Hexagonal BaPd2Ga from first principles

The starting structure is a calculated one from the Alexandria database (agm002275615).

Method
Our DFT code relaxed the cell in r2SCAN, with our DFT code's soft PAW datasets, plane waves to 500 eV, Gaussian smearing of 0.1 eV. A copy was also relaxed with PBEsol (our DFT code) and the machine-learned potential PET-OMat-S.

Computing times, on virtual CPUs of a shared AMD EPYC server
Method | k-points | One run
r2SCAN (our DFT code) | 10×10×4 | 77 s on 1 CPU
r2SCAN (VASP) | 10×10×4 | not given
PBEsol (our DFT code) | 10×10×4 | 45 s on 1 CPU
mBEEF (VASP) | 10×10×4 | not given
r2SCAN+SOC (our DFT code) | 10×10×4 | 88 s on 2 CPUs
HSE06 (our DFT code) | 10×10×4 | 45 s on 12 CPUs
HISS (our DFT code) | 10×10×4 | 46 s on 12 CPUs
PET-OMat-S | n/a | under 1 s on 1 CPU
One run is the wall time to compute the 8-atom cell from scratch, at fixed geometry with those k-points, plus any analysis of its bands, orbitals and charges, which differs between methods.

The density of states is a broadened average over interpolated bands, and can be 20% or more from the value at the Fermi level itself.

Structure
The crystal is hexagonal, P63/mmc (No. 194), with a = 4.426 Å, c = 11.169 Å. Its sites are Ga 2a (0, 0, 0); Pd 4f (2/3, 1/3, 0.0439); Ba 2c (1/3, 2/3, 1/4).

Properties
Formation energy (eV/atom): r2SCAN gives −0.716, PBEsol gives −0.663, PET-OMat-S gives −0.677
Volume per atom (Å³): r2SCAN gives 23.68, PBEsol gives 22.88, PET-OMat-S gives 24.41
Bulk modulus (GPa): PBEsol gives 60, PET-OMat-S gives 50
Density of states at E_F (states/eV per atom): r2SCAN gives 0.45, PBEsol gives 0.48
Shear modulus (GPa): PBEsol gives 21, PET-OMat-S gives 20
Debye temperature from elasticity (K): PBEsol gives 194, PET-OMat-S gives 192
Highest phonon at Γ (cm⁻¹): PBEsol gives 200, PET-OMat-S gives 185

It has no band gap in r2SCAN. It has none in HSE06 or HISS either.

Stability
At 0 K, PBEsol finds no imaginary vibration at the zone centre.